Relaxed structures: V4CrFe3

One point defect at a time was put into V4CrFe3: V vacancy (8-fold site); Fe-on-Cr antisite; Fe vacancy (8-fold site). The perfect cell has 32 atoms. Its lattice was held, and the atoms relaxed.

A neutral V vacancy (8-fold site) in V4CrFe3 (P4/mmm), 32-atom cell, spin-polarized, relaxed in PBEsol:
{"group": "I4mm", "cell": {"a": 5.703, "c": 22.615}, "sites": [["Cr", "8c", 0.2494, 0.2494, 0.0004], ["Fe", "8c", 0.2482, 0.2482, 0.1281], ["Fe", "8c", 0.2489, 0.2489, 0.3727], ["Fe", "8c", 0.2494, 0.2494, 0.2494], ["V", "2a", 0, 0, 0.0653], ["V", "2a", 0, 0, 0.3087], ["V", "2a", 0, 0, 0.438], ["V", "2a", 0, 0, 0.5637], ["V", "2a", 0, 0, 0.6863], ["V", "2a", 0, 0, 0.8102], ["V", "2a", 0, 0, 0.9383], ["V", "4b", 0, 0.5, 0.0625], ["V", "4b", 0, 0.5, 0.1872], ["V", "4b", 0, 0.5, 0.3114], ["V", "4b", 0, 0.5, 0.4383]]}

A neutral Fe-on-Cr antisite in V4CrFe3 (P4/mmm), 32-atom cell, spin-polarized, relaxed in PBEsol:
{"group": "I4/mmm", "cell": {"a": 5.703, "c": 22.615}, "sites": [["Cr", "2b", 0, 0, 0.5], ["Cr", "4c", 0, 0.5, 0], ["Fe", "2a", 0, 0, 0], ["Fe", "4d", 0, 0.5, 0.25], ["Fe", "4e", 0, 0, 0.1249], ["Fe", "4e", 0, 0, 0.2505], ["Fe", "4e", 0, 0, 0.3739], ["Fe", "8g", 0, 0.5, 0.126], ["V", "16m", 0.2491, 0.2491, 0.4379], ["V", "16m", 0.2495, 0.2495, 0.1876]]}

A neutral Fe vacancy (8-fold site) in V4CrFe3 (P4/mmm), 32-atom cell, spin-polarized, relaxed in PBEsol:
{"group": "I4/mmm", "cell": {"a": 5.703, "c": 22.615}, "sites": [["Cr", "4d", 0, 0.5, 0.25], ["Cr", "4e", 0, 0, 0.2505], ["Fe", "2b", 0, 0, 0.5], ["Fe", "4c", 0, 0.5, 0], ["Fe", "4e", 0, 0, 0.1241], ["Fe", "4e", 0, 0, 0.3796], ["Fe", "8g", 0, 0.5, 0.1231], ["V", "16m", 0.244, 0.244, 0.0602], ["V", "16m", 0.2496, 0.2496, 0.3124]]}
